Relaxed structures from a DFT study of Mn on Si's site in Si3N4 (P31c)

They can include metastable forms and reference structures, such as a clean host or a free molecule. Learned potentials proposed many of the starting structures, and made any amorphous part.

A periodic cell (MnN48Si35, charge +3), relaxed in r2SCAN:
84
Lattice="3.8763 -6.7139 5.6197 -7.7525 0 5.6197 -3.8763 -6.7139 -5.6197" pbc="T T T"
N -3.885 -6.718 -3.971
N -2.657 -8.843 -2.607
N -6.324 -6.678 -2.589
N -2.641 -4.592 -2.596
N -1.711 -11.128 -1.296
N -5.017 -9.354 -1.27
N -8.781 -6.391 -1.266
N -1.037 -6.404 -1.289
N -5.561 -4.405 -1.264
N -1.168 -2.614 -1.273
Si -3.579 -8.423 -1.224
Si -5.517 -6.137 -1.151
Si -2.562 -5.578 -1.163
N -3.868 -6.726 -1.149
Mn -1.289 -10.003 0.006
Si -6.18 -9.607 0
Si -7.972 -7.26 0
Si -0.216 -7.159 0.008
Si -5.222 -3.269 0.011
Si -2.309 -2.89 0.002
N -2.576 -8.852 0.214
N -6.326 -6.737 0.226
N -2.667 -4.581 0.22
N -5.534 -9.034 1.522
N -8.789 -7 1.523
N -1.024 -7.011 1.532
N -5.039 -4.098 1.534
N -1.693 -2.32 1.536
Si 0.341 -11.752 1.65
N -1.184 -10.819 1.563
Si -10.3 -7.831 1.624
Si -5.515 -7.306 1.645
Si -3.565 -4.994 1.645
Si -2.538 -7.813 1.706
N -3.868 -6.722 1.651
Si -1.643 -0.594 1.652
N -3.897 -11.198 2.503
N -7.758 -4.475 2.504
N 0.002 -4.481 2.502
Si 1.563 -3.805 2.745
Si -4.106 -12.889 2.816
Si -5.248 -10.16 2.802
Si -7.969 -6.161 2.792
Si -0.22 -6.167 2.832
Si -6.181 -3.821 2.807
Si -9.1 -3.434 2.824
Si -1.366 -3.444 2.809
Si -2.364 -10.551 2.871
N -6.531 -11.306 3.028
N -2.666 -8.856 3.04
N -6.332 -6.703 3.03
N 1.423 -6.7 3.025
N -2.631 -4.606 3.029
N -6.552 -2.137 3.026
N -5.043 -9.338 4.338
N -1.029 -6.412 4.346
N -5.562 -4.396 4.335
Si -6.437 -12.309 4.434
Si -5.505 -6.117 4.439
Si -3.569 -8.417 4.471
N -3.877 -6.715 4.452
Si 2.242 -6.199 4.454
Si -2.551 -5.585 4.457
Si -7.439 -1.722 4.451
N -7.731 -8.888 5.313
N 0 -8.949 5.308
N -3.867 -2.23 5.304
Si -6.139 -9.611 5.629
Si -0.231 -7.269 5.628
Si -5.217 -3.267 5.601
N -6.639 -11.264 5.804
N -2.635 -8.831 5.841
N -6.321 -6.718 5.838
N 1.418 -6.727 5.848
N -2.666 -4.578 5.837
N -6.504 -2.116 5.834
N -5.03 -4.092 7.138
N -5.579 -9.03 7.154
N -1.029 -7.021 7.158
Si -2.551 -7.841 7.267
Si -5.503 -7.295 7.261
N -3.876 -6.717 7.261
Si -3.563 -5.009 7.25
N -3.873 -6.722 10.077

A periodic cell (MnN48Si35, charge +3, atomic moments summing to 3.3 μB), relaxed in r2SCAN:
84
Lattice="3.8763 -6.7139 5.6197 -7.7525 0 5.6197 -3.8763 -6.7139 -5.6197" pbc="T T T"
N -3.882 -6.718 -3.972
N -2.659 -8.847 -2.603
N -6.331 -6.69 -2.587
N -2.628 -4.602 -2.593
N -1.698 -11.155 -1.346
N -5.028 -9.342 -1.275
N -8.785 -6.389 -1.269
N -1.027 -6.39 -1.283
N -5.571 -4.403 -1.264
N -1.166 -2.621 -1.278
Si -3.549 -8.444 -1.179
Si -5.514 -6.136 -1.16
Si -2.553 -5.583 -1.162
N -3.869 -6.727 -1.147
Mn -1.239 -10.044 -0.016
Si -6.169 -9.608 0.002
Si -7.974 -7.245 -0.001
Si -0.231 -7.183 0.014
Si -5.235 -3.277 0.007
Si -2.299 -2.897 0.006
N -2.595 -8.839 0.222
N -6.327 -6.735 0.223
N -2.671 -4.581 0.221
N -5.563 -9.033 1.532
N -8.786 -7.001 1.526
N -1.029 -7.006 1.538
N -5.037 -4.097 1.532
N -1.691 -2.319 1.534
N -1.163 -10.812 1.602
Si -10.304 -7.84 1.636
Si -5.518 -7.306 1.645
Si -3.56 -5.002 1.646
Si -1.646 -0.592 1.649
Si 0.321 -11.735 1.661
Si -2.531 -7.848 1.666
N -3.87 -6.725 1.657
N -3.89 -11.191 2.505
N -7.753 -4.472 2.498
N -0.009 -4.48 2.491
Si -4.1 -12.877 2.815
Si -5.242 -10.158 2.806
Si -7.971 -6.163 2.806
Si -0.226 -6.166 2.82
Si -6.176 -3.818 2.804
Si 1.556 -3.813 2.762
Si -9.108 -3.435 2.814
Si -1.36 -3.443 2.81
Si -2.344 -10.532 2.851
N -6.526 -11.309 3.025
N -2.667 -8.846 3.046
N -6.329 -6.694 3.028
N 1.41 -6.716 3.026
N -2.637 -4.6 3.032
N -6.545 -2.135 3.028
N -5.035 -9.339 4.339
N -1.026 -6.411 4.349
N -5.564 -4.39 4.332
Si -6.444 -12.301 4.437
Si 2.232 -6.179 4.445
Si -5.52 -6.116 4.449
Si -3.565 -8.426 4.464
N -3.88 -6.711 4.461
Si -2.546 -5.581 4.455
Si -7.438 -1.723 4.451
N -0.001 -8.951 5.328
N -7.707 -8.874 5.293
N -3.872 -2.228 5.317
Si -6.146 -9.601 5.62
Si -0.224 -7.255 5.63
Si -5.231 -3.271 5.608
N -6.647 -11.26 5.807
N -2.634 -8.827 5.846
N -6.329 -6.71 5.843
N 1.423 -6.736 5.844
N -2.669 -4.577 5.835
N -6.506 -2.112 5.834
N -5.041 -4.093 7.132
N -5.57 -9.032 7.15
N -1.028 -7.017 7.159
Si -2.547 -7.841 7.267
Si -5.521 -7.3 7.259
N -3.88 -6.714 7.256
Si -3.568 -4.994 7.254
N -3.878 -6.726 10.063

A periodic cell (MnN48Si35, charge +1, atomic moments summing to 1.9 μB), relaxed in r2SCAN:
84
Lattice="3.8763 -6.7139 5.6197 -7.7525 0 5.6197 -3.8763 -6.7139 -5.6197" pbc="T T T"
N -3.883 -6.719 -3.975
N -2.659 -8.851 -2.605
N -6.332 -6.688 -2.588
N -2.627 -4.599 -2.595
N -1.697 -11.156 -1.344
N -5.023 -9.347 -1.272
N -8.787 -6.385 -1.262
N -1.027 -6.388 -1.282
N -5.571 -4.406 -1.259
N -1.163 -2.62 -1.273
Si -3.554 -8.431 -1.186
N -3.869 -6.726 -1.163
Si -5.506 -6.144 -1.16
Si -2.565 -5.589 -1.165
Mn -1.242 -10.043 -0.009
Si -6.179 -9.603 0
Si -7.974 -7.258 0.003
Si -0.228 -7.178 0.016
Si -5.226 -3.271 0.012
Si -2.309 -2.892 0.004
N -2.596 -8.835 0.218
N -6.329 -6.735 0.223
N -2.672 -4.58 0.217
N -5.56 -9.029 1.532
N -8.788 -7.003 1.529
N -1.028 -7.01 1.542
N -5.033 -4.096 1.537
N -1.693 -2.318 1.536
N -1.163 -10.815 1.607
Si -10.309 -7.835 1.632
Si -5.506 -7.296 1.643
N -3.871 -6.725 1.644
Si -3.564 -5.016 1.643
Si -1.639 -0.588 1.649
Si 0.323 -11.749 1.663
Si -2.547 -7.836 1.665
N -3.891 -11.192 2.505
N -7.752 -4.471 2.491
N -0.01 -4.482 2.483
Si -4.103 -12.88 2.819
Si -5.242 -10.158 2.803
Si -7.968 -6.157 2.801
Si -0.227 -6.162 2.827
Si -6.178 -3.82 2.806
Si 1.553 -3.818 2.757
Si -9.097 -3.438 2.819
Si -1.359 -3.445 2.81
Si -2.347 -10.534 2.859
N -6.528 -11.306 3.026
N -2.667 -8.846 3.043
N -6.331 -6.697 3.03
N 1.41 -6.717 3.026
N -2.634 -4.604 3.028
N -6.548 -2.136 3.028
N -5.031 -9.339 4.34
N -5.565 -4.395 4.335
Si -6.454 -12.31 4.434
N -1.029 -6.405 4.353
Si 2.241 -6.189 4.446
Si -5.502 -6.123 4.445
Si -3.561 -8.405 4.464
N -3.879 -6.71 4.458
Si -2.561 -5.588 4.455
Si -7.436 -1.713 4.453
N -0.002 -8.951 5.312
N -7.705 -8.872 5.296
N -3.871 -2.23 5.303
Si -6.141 -9.597 5.624
Si -0.228 -7.265 5.629
Si -5.22 -3.267 5.605
N -6.656 -11.254 5.804
N -2.634 -8.827 5.844
N -6.327 -6.709 5.842
N 1.419 -6.734 5.843
N -2.669 -4.576 5.837
N -6.504 -2.116 5.835
N -5.038 -4.095 7.134
N -5.569 -9.029 7.154
N -1.03 -7.019 7.162
Si -2.56 -7.835 7.267
Si -5.504 -7.289 7.259
N -3.879 -6.713 7.268
Si -3.568 -5.012 7.252
N -3.878 -6.726 10.075

A periodic cell (MnN48Si35, charge -1, atomic moments summing to 3.7 μB), relaxed in r2SCAN:
84
Lattice="3.8763 -6.7139 5.6197 -7.7525 0 5.6197 -3.8763 -6.7139 -5.6197" pbc="T T T"
N -3.863 -6.739 -3.979
N -2.673 -8.87 -2.599
N -6.344 -6.71 -2.577
N -2.614 -4.599 -2.593
N -1.63 -11.262 -1.464
N -5.023 -9.336 -1.277
N -8.789 -6.396 -1.26
N -1.03 -6.362 -1.273
N -1.156 -2.635 -1.277
Si -3.552 -8.395 -1.168
N -3.891 -6.686 -1.189
Si -5.519 -6.125 -1.159
Si -2.568 -5.576 -1.166
N -5.626 -4.396 -1.207
Mn -1.313 -10.019 -0.046
Si -6.169 -9.598 -0.001
Si -7.973 -7.26 0.005
Si -0.225 -7.226 -0.002
Si -5.239 -3.263 0.023
Si -2.307 -2.886 0.005
N -2.671 -8.702 0.231
N -6.331 -6.738 0.229
N -2.678 -4.57 0.225
N -5.575 -9.026 1.543
N -8.776 -7.03 1.541
N -1.035 -7 1.534
N -1.685 -2.315 1.536
Si -10.308 -7.855 1.643
N -5.028 -4.071 1.551
Si -1.627 -0.572 1.647
Si 0.287 -11.739 1.67
N -1.18 -10.93 1.691
Si -2.565 -7.813 1.653
Si -5.508 -7.289 1.654
N -3.892 -6.686 1.682
Si -3.565 -4.998 1.655
N -3.882 -11.187 2.519
N -7.748 -4.473 2.482
N -0.002 -4.496 2.477
Si -4.102 -12.87 2.824
Si -5.229 -10.157 2.818
Si -7.977 -6.158 2.815
Si -0.219 -6.182 2.814
Si -6.182 -3.821 2.807
Si 1.58 -3.849 2.773
Si -9.103 -3.442 2.797
Si -1.335 -3.446 2.81
Si -2.308 -10.537 2.854
N -6.509 -11.317 3.027
N -2.663 -8.835 3.042
N 1.376 -6.817 3.027
N -6.333 -6.684 3.036
N -2.628 -4.591 3.038
N -6.544 -2.137 3.028
N -5.015 -9.344 4.347
N -5.557 -4.391 4.329
N -1.027 -6.402 4.354
Si 2.244 -6.203 4.403
Si -6.463 -12.304 4.458
Si -3.558 -8.41 4.459
N -3.877 -6.707 4.471
Si -5.506 -6.123 4.457
Si -2.557 -5.586 4.458
Si -7.434 -1.72 4.456
N -7.666 -8.835 5.185
N -0.007 -8.951 5.319
N -3.863 -2.228 5.288
Si -6.191 -9.593 5.602
Si -0.218 -7.261 5.628
Si -5.21 -3.264 5.596
N -6.593 -11.277 5.837
N 1.429 -6.752 5.831
N -2.662 -4.573 5.842
N -6.495 -2.124 5.831
N -2.632 -8.808 5.853
N -6.328 -6.676 5.856
N -5.55 -9.036 7.131
N -5.027 -4.079 7.108
N -1.03 -7.011 7.162
Si -2.565 -7.821 7.274
Si -5.518 -7.304 7.252
N -3.888 -6.706 7.277
Si -3.573 -5.003 7.266
N -3.869 -6.751 10.075

A periodic cell (MnN48Si35, charge -3, atomic moments summing to 3.9 μB), relaxed in r2SCAN:
84
Lattice="3.8763 -6.7139 5.6197 -7.7525 0 5.6197 -3.8763 -6.7139 -5.6197" pbc="T T T"
N -3.886 -6.735 -3.993
N -2.739 -8.857 -2.651
N -6.338 -6.707 -2.574
N -2.558 -4.677 -2.633
N -5.043 -9.345 -1.297
N -8.767 -6.404 -1.281
N -1.019 -6.409 -1.257
N -1.154 -2.651 -1.281
Si -3.552 -8.416 -1.158
N -3.896 -6.689 -1.194
Si -5.515 -6.12 -1.156
Si -2.555 -5.601 -1.19
N -5.698 -4.401 -1.138
Mn -1.376 -10.359 0.031
Si -6.167 -9.598 -0.006
Si -7.965 -7.254 -0.003
Si -0.212 -7.329 0.006
Si -5.258 -3.257 0.042
Si -2.319 -2.89 -0.014
N -2.745 -8.76 0.238
N -6.324 -6.748 0.234
N -2.685 -4.578 0.207
N -5.596 -9.024 1.547
N -8.77 -7.046 1.534
N -1.039 -7.033 1.536
N -1.715 -2.318 1.526
Si 0.244 -11.719 1.575
Si -2.572 -7.853 1.617
Si -10.329 -7.83 1.622
Si -3.564 -5.009 1.644
N -5.019 -4.062 1.56
Si -1.637 -0.574 1.644
Si -5.507 -7.289 1.663
N -3.895 -6.687 1.682
N -1.016 -10.704 1.935
N -0.044 -4.505 2.408
N -3.856 -11.171 2.516
N -7.731 -4.485 2.486
Si 1.528 -3.817 2.673
Si -4.087 -12.855 2.813
Si -5.214 -10.146 2.823
Si -7.991 -6.168 2.827
Si -0.198 -6.204 2.805
Si -6.183 -3.82 2.802
Si -9.106 -3.469 2.785
Si -1.351 -3.451 2.793
Si -2.291 -10.487 2.911
N -6.487 -11.314 3.021
N -6.334 -6.686 3.046
N -2.65 -4.585 3.035
N -6.539 -2.135 3.02
N -2.702 -8.803 3.063
N 1.388 -6.81 3.087
N 2.245 -4.495 3.964
N -5.002 -9.335 4.347
N -1.036 -6.389 4.348
N -5.561 -4.386 4.316
Si -7.448 -1.701 4.436
Si -6.433 -12.29 4.471
Si -3.576 -8.386 4.469
N -3.89 -6.685 4.486
Si -5.526 -6.121 4.484
Si 2.309 -6.042 4.53
Si -2.564 -5.577 4.455
N -7.645 -8.908 5.239
N -0.026 -8.96 5.306
N -3.856 -2.218 5.256
Si -6.181 -9.593 5.619
Si -0.226 -7.264 5.612
Si -5.208 -3.24 5.555
N 1.399 -6.772 5.848
N -2.662 -4.567 5.843
N -6.494 -2.106 5.804
N -6.4 -11.3 5.871
N -2.636 -8.784 5.861
N -6.333 -6.665 5.887
N -5.035 -4.052 7.046
N -5.509 -9.027 7.15
N -1.03 -7.002 7.157
Si -2.573 -7.798 7.279
Si -5.53 -7.293 7.303
N -3.891 -6.684 7.285
Si -3.59 -4.979 7.277
N -3.835 -6.738 10.056

A periodic cell (MnN48Si35, charge -2, atomic moments summing to 4.5 μB), relaxed in r2SCAN:
84
Lattice="3.8763 -6.7139 5.6197 -7.7525 0 5.6197 -3.8763 -6.7139 -5.6197" pbc="T T T"
N -3.855 -6.74 -3.989
N -2.703 -8.873 -2.607
N -6.344 -6.71 -2.578
N -2.572 -4.614 -2.588
N -5.052 -9.329 -1.299
N -8.787 -6.401 -1.267
N -1.02 -6.379 -1.262
N -1.147 -2.638 -1.275
Si -3.581 -8.388 -1.165
N -3.898 -6.664 -1.21
Si -5.521 -6.112 -1.162
Si -2.554 -5.584 -1.162
N -5.656 -4.388 -1.182
Mn -1.401 -10.081 -0.014
Si -6.17 -9.595 -0.004
Si -7.971 -7.257 0.004
Si -0.196 -7.267 -0.002
Si -5.242 -3.253 0.027
Si -2.306 -2.885 -0.001
N -2.803 -8.694 0.248
N -6.329 -6.736 0.229
N -2.678 -4.569 0.226
N -5.597 -9.023 1.549
N -8.769 -7.04 1.546
N -1.05 -7.007 1.518
N -1.69 -2.31 1.529
Si -10.308 -7.858 1.645
Si -2.586 -7.817 1.63
N -5.021 -4.054 1.554
Si -1.622 -0.562 1.642
Si 0.313 -11.736 1.676
Si -5.509 -7.286 1.658
N -3.904 -6.668 1.697
Si -3.567 -4.994 1.657
N -1.129 -10.938 1.771
N -0.021 -4.503 2.444
N -3.874 -11.181 2.51
N -7.729 -4.48 2.489
Si -4.097 -12.862 2.821
Si -5.223 -10.154 2.82
Si -7.976 -6.165 2.827
Si -0.227 -6.194 2.794
Si 1.561 -3.854 2.765
Si -6.173 -3.815 2.808
Si -9.083 -3.445 2.794
Si -1.341 -3.447 2.799
Si -2.294 -10.528 2.858
N -6.501 -11.319 3.029
N -2.66 -8.827 3.041
N 1.355 -6.863 3.022
N -6.329 -6.683 3.045
N -2.636 -4.586 3.039
N -6.539 -2.131 3.027
N 2.217 -4.588 4.096
N -4.99 -9.36 4.35
N -1.026 -6.395 4.349
N -5.545 -4.383 4.324
Si 2.232 -6.208 4.379
Si -6.462 -12.3 4.468
Si -3.554 -8.409 4.455
N -3.875 -6.704 4.477
Si -5.504 -6.118 4.468
Si -2.557 -5.583 4.458
Si -7.431 -1.714 4.455
N -7.612 -8.837 5.205
N -0.007 -8.948 5.312
N -3.862 -2.222 5.281
Si -6.189 -9.597 5.604
Si -0.216 -7.256 5.622
Si -5.206 -3.257 5.592
N 1.431 -6.754 5.825
N -2.665 -4.57 5.843
N -6.489 -2.119 5.825
N -6.53 -11.299 5.859
N -2.625 -8.792 5.854
N -6.319 -6.632 5.878
N -5.505 -9.041 7.128
N -5.027 -4.061 7.102
Si -5.517 -7.31 7.248
N -1.026 -7.005 7.159
Si -2.565 -7.81 7.274
N -3.887 -6.697 7.285
Si -3.58 -4.991 7.275
N -3.871 -6.751 10.072

A periodic cell (MnN48Si35, atomic moments summing to 2.8 μB), relaxed in r2SCAN:
84
Lattice="3.8763 -6.7139 5.6197 -7.7525 0 5.6197 -3.8763 -6.7139 -5.6197" pbc="T T T"
N -3.87 -6.738 -3.976
N -2.657 -8.864 -2.594
N -6.343 -6.71 -2.58
N -2.633 -4.594 -2.603
N -1.71 -11.228 -1.358
N -5.018 -9.341 -1.27
N -8.791 -6.391 -1.259
N -1.028 -6.361 -1.277
N -5.596 -4.402 -1.253
N -1.16 -2.629 -1.274
Si -3.545 -8.41 -1.171
N -3.884 -6.705 -1.18
Si -5.515 -6.136 -1.163
Si -2.574 -5.578 -1.172
Mn -1.234 -10.015 -0.058
Si -6.173 -9.6 0.001
Si -7.974 -7.259 0.006
Si -0.222 -7.161 0.019
Si -5.235 -3.274 0.007
Si -2.309 -2.89 0.006
N -2.595 -8.74 0.207
N -6.331 -6.733 0.227
N -2.678 -4.577 0.219
N -5.565 -9.026 1.537
N -8.783 -7.016 1.537
N -1.031 -6.985 1.545
N -5.034 -4.088 1.538
N -1.689 -2.323 1.54
N -1.198 -10.913 1.604
Si -10.306 -7.851 1.642
Si -2.549 -7.82 1.648
Si -5.506 -7.291 1.649
Si -3.565 -5.008 1.648
Si 0.292 -11.748 1.655
N -3.881 -6.707 1.659
Si -1.632 -0.588 1.654
N -3.894 -11.195 2.508
N -7.752 -4.47 2.485
N -0.007 -4.488 2.487
Si -4.105 -12.881 2.822
Si -2.327 -10.546 2.827
Si -5.237 -10.159 2.808
Si -7.973 -6.154 2.808
Si -0.219 -6.169 2.83
Si -6.18 -3.819 2.804
Si 1.562 -3.839 2.785
Si -9.105 -3.439 2.808
Si -1.347 -3.447 2.816
N -6.524 -11.309 3.029
N -2.664 -8.847 3.026
N 1.396 -6.769 3.029
N -6.332 -6.69 3.036
N -2.632 -4.598 3.035
N -6.547 -2.136 3.027
N -5.025 -9.338 4.338
N -5.556 -4.39 4.33
Si -6.46 -12.307 4.446
Si -3.555 -8.41 4.45
N -1.026 -6.405 4.359
Si 2.233 -6.211 4.438
N -3.875 -6.712 4.46
Si -5.5 -6.12 4.451
Si -2.557 -5.589 4.457
Si -7.434 -1.719 4.455
N -0.007 -8.957 5.313
N -7.678 -8.817 5.278
N -3.868 -2.23 5.304
Si -6.155 -9.589 5.616
Si -0.227 -7.272 5.633
Si -5.216 -3.271 5.609
N -6.625 -11.257 5.815
N -2.634 -8.822 5.841
N 1.422 -6.766 5.844
N -2.667 -4.574 5.839
N -6.499 -2.123 5.835
N -6.321 -6.664 5.859
N -5.554 -9.027 7.142
N -5.033 -4.09 7.138
N -1.033 -7.022 7.164
Si -2.565 -7.834 7.266
Si -5.508 -7.289 7.257
N -3.88 -6.711 7.271
Si -3.569 -5.009 7.258
N -3.876 -6.739 10.077

A periodic cell (MnN48Si35, charge +3), relaxed in r2SCAN:
84
Lattice="3.8763 -6.7139 5.6197 -7.7525 0 5.6197 -3.8763 -6.7139 -5.6197" pbc="T T T"
N -3.877 -6.718 -3.955
N -2.662 -8.85 -2.587
N -6.326 -6.66 -2.594
N -2.627 -4.597 -2.591
N -1.704 -11.12 -1.285
N -5.035 -9.353 -1.274
N -8.777 -6.396 -1.276
N -1.036 -6.409 -1.289
N -5.569 -4.391 -1.273
N -1.162 -2.613 -1.279
Si -3.609 -8.401 -1.225
Si -5.527 -6.121 -1.157
Si -2.554 -5.573 -1.169
N -3.884 -6.703 -1.134
Si -0.185 -7.25 -0.062
Si -1.297 -10.042 -0.014
Si -6.195 -9.612 -0.002
Si -7.981 -7.265 -0.007
Si -5.226 -3.269 0.002
Si -2.301 -2.879 -0.004
N -2.618 -8.809 0.207
N -6.328 -6.742 0.222
N -2.652 -4.576 0.223
N -1.158 -10.815 1.53
N -5.559 -9.041 1.527
N -8.779 -7.013 1.527
N -1.022 -7.011 1.519
N -5.04 -4.104 1.529
N -1.698 -2.313 1.538
Mn -2.537 -7.867 1.644
Si -10.296 -7.832 1.636
Si -5.561 -7.33 1.649
N -3.845 -6.73 1.627
Si -3.548 -4.951 1.643
Si -1.641 -0.581 1.648
Si 0.325 -11.729 1.651
N -3.887 -11.172 2.483
N -7.75 -4.466 2.492
N -0.003 -4.482 2.489
Si -4.104 -12.871 2.81
Si -2.3 -10.607 2.801
Si -5.254 -10.166 2.807
Si -7.978 -6.145 2.79
Si -6.183 -3.813 2.812
Si 1.58 -3.828 2.791
Si -9.1 -3.432 2.811
Si -1.356 -3.442 2.798
Si -0.197 -6.149 2.864
N -6.521 -11.317 3.031
N -2.64 -8.855 3.049
N -6.333 -6.694 3.033
N 1.423 -6.705 3.033
N -2.623 -4.612 3.032
N -6.541 -2.129 3.035
N -5.047 -9.334 4.332
N -1.039 -6.428 4.346
N -5.562 -4.391 4.335
N -3.886 -6.713 4.407
Si -5.517 -6.109 4.449
Si -6.431 -12.305 4.453
Si -3.598 -8.415 4.508
Si 2.241 -6.15 4.463
Si -2.554 -5.59 4.462
Si -7.44 -1.71 4.458
N -0.003 -8.955 5.305
N -7.76 -8.942 5.313
N -3.876 -2.235 5.302
Si -6.17 -9.611 5.631
Si -0.221 -7.271 5.633
Si -5.226 -3.272 5.613
N -6.572 -11.284 5.831
N -2.629 -8.824 5.847
N -6.324 -6.726 5.837
N 1.418 -6.736 5.845
N -2.67 -4.583 5.839
N -6.507 -2.116 5.846
N -5.038 -4.096 7.143
N -5.569 -9.025 7.151
N -1.027 -7.011 7.155
N -3.878 -6.715 7.249
Si -2.548 -7.829 7.278
Si -5.508 -7.298 7.263
Si -3.569 -5.01 7.26
N -3.877 -6.714 10.084

A periodic cell (MnN48Si35, charge +3, atomic moments summing to 1.8 μB), relaxed in r2SCAN:
84
Lattice="3.8763 -6.7139 5.6197 -7.7525 0 5.6197 -3.8763 -6.7139 -5.6197" pbc="T T T"
N -3.875 -6.718 -3.983
N -2.665 -8.841 -2.59
N -6.32 -6.669 -2.596
N -2.63 -4.605 -2.592
N -1.693 -11.114 -1.279
N -5.037 -9.343 -1.275
N -8.77 -6.4 -1.28
N -1.029 -6.409 -1.286
N -5.571 -4.394 -1.271
N -1.165 -2.621 -1.28
Si -3.597 -8.407 -1.211
Si -5.524 -6.12 -1.159
Si -2.546 -5.58 -1.165
N -3.883 -6.704 -1.145
Si -0.195 -7.271 -0.054
Si -1.308 -10.025 -0.005
Si -6.19 -9.611 -0.004
Si -7.978 -7.269 -0.009
Si -5.228 -3.267 -0.002
Si -2.306 -2.885 -0.005
N -2.627 -8.826 0.202
N -6.331 -6.739 0.217
N -2.661 -4.58 0.22
N -1.155 -10.811 1.534
N -5.574 -9.043 1.532
N -8.777 -7.015 1.524
N -0.992 -7.003 1.52
N -5.039 -4.09 1.531
N -1.698 -2.315 1.534
Si 0.32 -11.719 1.647
Si -10.289 -7.841 1.636
Mn -2.537 -7.841 1.649
Si -5.575 -7.332 1.647
N -3.895 -6.71 1.644
Si -3.554 -4.947 1.645
Si -1.645 -0.591 1.644
N -3.88 -11.179 2.483
N -7.753 -4.471 2.488
N 0.001 -4.47 2.492
Si -4.096 -12.872 2.806
Si -2.298 -10.592 2.804
Si -5.241 -10.164 2.806
Si -7.981 -6.152 2.795
Si -0.198 -6.137 2.848
Si -6.186 -3.819 2.811
Si 1.575 -3.818 2.803
Si -9.103 -3.44 2.807
Si -1.352 -3.439 2.802
N -6.511 -11.321 3.03
N -6.336 -6.695 3.033
N 1.428 -6.696 3.033
N -2.627 -4.605 3.033
N -6.545 -2.132 3.032
N -2.642 -8.861 3.062
N -5.04 -9.339 4.335
N -1.031 -6.416 4.343
N -5.568 -4.394 4.338
N -3.886 -6.712 4.436
Si -6.413 -12.3 4.453
Si -3.593 -8.42 4.501
Si -5.524 -6.112 4.451
Si 2.231 -6.13 4.46
Si -2.549 -5.587 4.458
Si -7.442 -1.731 4.457
N -7.753 -8.955 5.291
N -0.003 -8.952 5.302
N -3.877 -2.24 5.298
Si -6.177 -9.609 5.621
Si -0.222 -7.271 5.624
Si -5.228 -3.274 5.613
N -6.56 -11.292 5.833
N -2.63 -8.818 5.847
N -6.323 -6.738 5.836
N 1.424 -6.739 5.838
N -2.674 -4.586 5.839
N -6.507 -2.114 5.839
N -5.57 -9.033 7.149
N -1.024 -7.013 7.154
N -5.038 -4.087 7.15
Si -2.539 -7.835 7.278
Si -5.52 -7.309 7.266
N -3.879 -6.714 7.285
Si -3.571 -4.994 7.265
N -3.874 -6.718 10.084

A periodic cell (MnN48Si35, charge +1, atomic moments summing to 1.9 μB), relaxed in r2SCAN:
84
Lattice="3.8763 -6.7139 5.6197 -7.7525 0 5.6197 -3.8763 -6.7139 -5.6197" pbc="T T T"
N -3.876 -6.718 -3.967
N -2.665 -8.844 -2.588
N -6.328 -6.679 -2.596
N -2.629 -4.599 -2.593
N -1.688 -11.118 -1.279
N -5.041 -9.335 -1.276
N -8.78 -6.403 -1.28
N -1.03 -6.407 -1.287
N -5.566 -4.403 -1.269
N -1.161 -2.617 -1.279
Si -3.588 -8.402 -1.195
Si -5.514 -6.135 -1.164
Si -2.56 -5.585 -1.171
N -3.881 -6.707 -1.15
Si -1.318 -10.014 -0.004
Si -6.193 -9.609 -0.003
Si -7.984 -7.267 -0.008
Si -0.197 -7.27 -0.048
Si -5.228 -3.268 -0.001
Si -2.303 -2.884 -0.005
N -2.627 -8.843 0.196
N -6.34 -6.738 0.214
N -2.66 -4.576 0.217
N -1.152 -10.812 1.534
N -5.573 -9.037 1.532
N -8.783 -7.018 1.527
N -0.982 -6.997 1.514
N -5.035 -4.083 1.536
N -1.694 -2.312 1.533
Si 0.322 -11.735 1.644
Si -10.311 -7.835 1.638
Si -5.557 -7.315 1.639
N -3.914 -6.691 1.637
Si -3.555 -4.967 1.64
Si -1.631 -0.578 1.642
Mn -2.549 -7.827 1.665
N -3.882 -11.186 2.491
N -7.752 -4.47 2.492
N 0.002 -4.468 2.501
Si -4.1 -12.878 2.809
Si -2.298 -10.588 2.807
Si -5.241 -10.164 2.808
Si -7.981 -6.153 2.796
Si -0.196 -6.141 2.843
Si -6.185 -3.815 2.813
Si 1.58 -3.818 2.809
Si -9.103 -3.437 2.81
Si -1.353 -3.436 2.805
N -6.514 -11.318 3.027
N -6.337 -6.694 3.029
N 1.429 -6.696 3.028
N -2.626 -4.603 3.029
N -6.542 -2.13 3.032
N -2.654 -8.881 3.073
N -5.04 -9.337 4.337
N -1.029 -6.411 4.343
N -5.567 -4.398 4.34
Si -6.437 -12.31 4.45
N -3.88 -6.713 4.439
Si -5.508 -6.125 4.447
Si -3.589 -8.411 4.493
Si 2.252 -6.143 4.456
Si -2.559 -5.591 4.455
Si -7.44 -1.703 4.455
N -7.746 -8.956 5.298
N -0.002 -8.951 5.304
N -3.882 -2.24 5.303
Si -6.175 -9.614 5.623
Si -0.219 -7.266 5.625
Si -5.232 -3.274 5.619
N -6.549 -11.296 5.835
N -2.634 -8.827 5.847
N -6.322 -6.737 5.831
N 1.423 -6.734 5.838
N -2.67 -4.582 5.836
N -6.511 -2.118 5.84
N -5.567 -9.028 7.149
N -1.027 -7.018 7.152
N -5.035 -4.091 7.153
Si -2.556 -7.83 7.272
Si -5.503 -7.296 7.26
N -3.877 -6.714 7.26
Si -3.567 -5.013 7.26
N -3.875 -6.717 10.078
